Mg3Zn3STe5 (P3m1)

This crystal was derived from Hg3Zn3STe5 (P3m1; itself made from ZnTe by substitution) by replacing Hg by Mg.

How was it computed?
VASP relaxed the cell in r2SCAN, with PBE PAW potentials (Mg, S, Zn, Te), a 450 eV cutoff, Gaussian smearing of 0.02 eV. That geometry also served for the hybrid HSE06 (VASP). A copy was also relaxed with PBEsol (Quantum ESPRESSO).

Computing times, on virtual CPUs of a shared Intel Xeon server
Method | k-points | One run
r2SCAN (VASP) | 7×7×1 | not given
r2SCAN (GPAW) | 7×7×1 | 4 min on 8 CPUs
PBEsol (Quantum ESPRESSO) | 7×7×1 | not given
HSE06 (VASP) | 4×4×1 | not given
One run is the wall time to compute the 12-atom cell from scratch, at fixed geometry with those k-points, plus any analysis of its bands, orbitals and charges, which differs between methods.

Spin-orbit coupling is left out of the properties listed below, though the crystal holds Te. The formation energy's elemental references include the S8 molecule.

What does the calculation predict?
Band gap (eV): r2SCAN gives 1.87, HSE06 gives 2.18, PBEsol gives 1.26
Formation energy (eV/atom): r2SCAN gives −0.874, PBEsol gives −0.672
Volume per atom (Å³): r2SCAN gives 29.16, PBEsol gives 28.67
Harmonic-mean electron mass (m_e): r2SCAN gives 0.164
Harmonic-mean hole mass (m_e): r2SCAN gives 0.38

In r2SCAN the gap is direct; the valence edge is mainly Te p; the conduction edge is mainly Zn s and Te s.

What is known of its stability?
At 0 K, the machine-learned potential PET-OMat-S+D3(BJ) finds no imaginary vibration in a supercell of 48 atoms.

Where are the atoms?
The crystal is trigonal (P3m1). Its primitive cell in extended XYZ format, in Å:
12
Lattice="4.3444 0 0 -2.1722 3.7624 0 0 0 21.4075" pbc="T T T"
S 0 2.508 2.692
Zn 0 2.508 6.971
Zn 0 2.508 14.4
Zn 2.172 1.254 17.922
Te 2.172 1.254 6.091
Te 0 2.508 9.628
Te 2.172 1.254 13.509
Te 0 2.508 17.058
Te 2.172 1.254 20.582
Mg 0 2.508 0.258
Mg 2.172 1.254 3.283
Mg 2.172 1.254 10.698